Relaxed structures: AlCu

Biaxial strain was applied to AlCu in the (0001) plane. Positive strain is tensile. Indices refer to the conventional cell of the ordered crystal (R-3m). On the cubic axes of the simpler crystal in which Al and Cu aren't told apart, (0001) is of the type {111}. The atoms and the rest of the lattice relaxed, so that the only stress is the imposed one.

AlCu (R-3m), -1% biaxial strain in the (0001) plane, relaxed in PBEsol (VASP):
{"group": "R-3m", "cell": {"a": 2.721, "c": 12.272}, "sites": [["Al", "3a", 0, 0, 0], ["Cu", "3b", 0, 0, 0.5]]}

AlCu (R-3m), -2% biaxial strain in the (0001) plane, relaxed in PBEsol (VASP):
{"group": "R-3m", "cell": {"a": 2.693, "c": 12.33}, "sites": [["Al", "3a", 0, 0, 0], ["Cu", "3b", 0, 0, 0.5]]}

AlCu (R-3m), -3% biaxial strain in the (0001) plane, relaxed in PBEsol (VASP):
{"group": "R-3m", "cell": {"a": 2.666, "c": 12.393}, "sites": [["Al", "3a", 0, 0, 0], ["Cu", "3b", 0, 0, 0.5]]}

AlCu (R-3m), -3% biaxial strain in the (0001) plane, other dimensions held, relaxed in PBEsol (VASP):
{"group": "R-3m", "cell": {"a": 2.666, "c": 12.215}, "sites": [["Al", "3a", 0, 0, 0], ["Cu", "3b", 0, 0, 0.5]]}
